Relaxed structures: NiSi2

A uniaxial stress strained NiSi2 along [111]. Positive strain is tensile. The atoms and the rest of the lattice relaxed, so that the only stress is the imposed one.

NiSi2 (Fm-3m), -2% uniaxial strain along [111], relaxed in PBE (VASP):
{"group": "R-3m", "cell": {"a": 3.871, "c": 9.239}, "sites": [["Ni", "3a", 0, 0, 0], ["Si", "6c", 0, 0, 0.2521]]}

NiSi2 (Fm-3m), -1% uniaxial strain along [111], relaxed in PBE (VASP):
{"group": "R-3m", "cell": {"a": 3.86, "c": 9.333}, "sites": [["Ni", "3a", 0, 0, 0], ["Si", "6c", 0, 0, 0.251]]}

NiSi2 (Fm-3m), +1% uniaxial strain along [111], relaxed in PBE (VASP):
{"group": "R-3m", "cell": {"a": 3.838, "c": 9.522}, "sites": [["Ni", "3a", 0, 0, 0], ["Si", "6c", 0, 0, 0.249]]}

NiSi2 (Fm-3m), +2% uniaxial strain along [111], relaxed in PBE (VASP):
{"group": "R-3m", "cell": {"a": 3.829, "c": 9.616}, "sites": [["Ni", "3a", 0, 0, 0], ["Si", "6c", 0, 0, 0.248]]}

NiSi2 (Fm-3m), +2% uniaxial strain along [111], other dimensions held, relaxed in PBE (VASP):
{"group": "R-3m", "cell": {"a": 3.849, "c": 9.616}, "sites": [["Ni", "3a", 0, 0, 0], ["Si", "6c", 0, 0, 0.2484]]}
